Relaxed structures: WMo2VTe8

Biaxial strain was applied to WMo2VTe8 in the (001) plane. Positive strain is tensile. Indices refer to the conventional cell of the ordered crystal (Pm). The atoms and the rest of the lattice relaxed, so that the only stress is the imposed one.

WMo2VTe8 (Pm), -1% biaxial strain in the (001) plane, relaxed in PBE+D3(BJ) (VASP):
{"group": "Pm", "cell": {"a": 6.257, "b": 3.435, "c": 13.199, "beta": 94.02}, "sites": [["Mo", "1a", 0.6881, 0, 0.5095], ["Mo", "1b", 0.3249, 0.5, 0.492], ["Te", "1a", 0.0954, 0, 0.609], ["Te", "1a", 0.4112, 0, 0.3422], ["Te", "1a", 0.5429, 0, 0.8929], ["Te", "1a", 0.9393, 0, 0.1557], ["Te", "1b", 0.0581, 0.5, 0.845], ["Te", "1b", 0.4336, 0.5, 0.1035], ["Te", "1b", 0.6017, 0.5, 0.659], ["Te", "1b", 0.9176, 0.5, 0.3926], ["V", "1a", 0.1708, 0, 0.9929], ["W", "1b", 0.8162, 0.5, 0.0057]]}

WMo2VTe8 (Pm), -0.5% biaxial strain in the (001) plane, relaxed in PBE+D3(BJ) (VASP):
{"group": "Pm", "cell": {"a": 6.288, "b": 3.452, "c": 13.142, "beta": 94.02}, "sites": [["Mo", "1a", 0.688, 0, 0.5094], ["Mo", "1b", 0.3248, 0.5, 0.4921], ["Te", "1a", 0.095, 0, 0.6088], ["Te", "1a", 0.411, 0, 0.3421], ["Te", "1a", 0.5436, 0, 0.8931], ["Te", "1a", 0.9389, 0, 0.1557], ["Te", "1b", 0.0588, 0.5, 0.845], ["Te", "1b", 0.4333, 0.5, 0.1033], ["Te", "1b", 0.6017, 0.5, 0.6591], ["Te", "1b", 0.9177, 0.5, 0.3928], ["V", "1a", 0.171, 0, 0.9929], ["W", "1b", 0.8161, 0.5, 0.0057]]}

WMo2VTe8 (Pm), +0.5% biaxial strain in the (001) plane, relaxed in PBE+D3(BJ) (VASP):
{"group": "Pm", "cell": {"a": 6.352, "b": 3.487, "c": 13.041, "beta": 93.98}, "sites": [["Mo", "1a", 0.6876, 0, 0.5093], ["Mo", "1b", 0.3245, 0.5, 0.4922], ["Te", "1a", 0.0942, 0, 0.6082], ["Te", "1a", 0.4106, 0, 0.342], ["Te", "1a", 0.5451, 0, 0.8935], ["Te", "1a", 0.9381, 0, 0.1557], ["Te", "1b", 0.0602, 0.5, 0.8451], ["Te", "1b", 0.4328, 0.5, 0.103], ["Te", "1b", 0.6015, 0.5, 0.6591], ["Te", "1b", 0.9179, 0.5, 0.3934], ["V", "1a", 0.1716, 0, 0.9929], ["W", "1b", 0.8159, 0.5, 0.0057]]}

WMo2VTe8 (Pm), +1% biaxial strain in the (001) plane, relaxed in PBE+D3(BJ) (VASP):
{"group": "Pm", "cell": {"a": 6.383, "b": 3.504, "c": 12.996, "beta": 94.02}, "sites": [["Mo", "1a", 0.6875, 0, 0.5091], ["Mo", "1b", 0.3243, 0.5, 0.4923], ["Te", "1a", 0.0939, 0, 0.608], ["Te", "1a", 0.41, 0, 0.3421], ["Te", "1a", 0.5456, 0, 0.8936], ["Te", "1a", 0.9379, 0, 0.1556], ["Te", "1b", 0.0607, 0.5, 0.8453], ["Te", "1b", 0.4328, 0.5, 0.1029], ["Te", "1b", 0.6018, 0.5, 0.659], ["Te", "1b", 0.9178, 0.5, 0.3936], ["V", "1a", 0.1719, 0, 0.9929], ["W", "1b", 0.8157, 0.5, 0.0056]]}

WMo2VTe8 (Pm), +1% biaxial strain in the (001) plane, other dimensions held, relaxed in PBE+D3(BJ) (VASP):
{"group": "Pm", "cell": {"a": 6.383, "b": 3.504, "c": 13.091, "beta": 94.05}, "sites": [["Mo", "1a", 0.6873, 0, 0.5092], ["Mo", "1b", 0.3242, 0.5, 0.4924], ["Te", "1a", 0.094, 0, 0.6076], ["Te", "1a", 0.4098, 0, 0.3431], ["Te", "1a", 0.5458, 0, 0.894], ["Te", "1a", 0.9382, 0, 0.1546], ["Te", "1b", 0.0604, 0.5, 0.8461], ["Te", "1b", 0.4331, 0.5, 0.1024], ["Te", "1b", 0.6018, 0.5, 0.6582], ["Te", "1b", 0.9174, 0.5, 0.3941], ["V", "1a", 0.172, 0, 0.9929], ["W", "1b", 0.8159, 0.5, 0.0055]]}
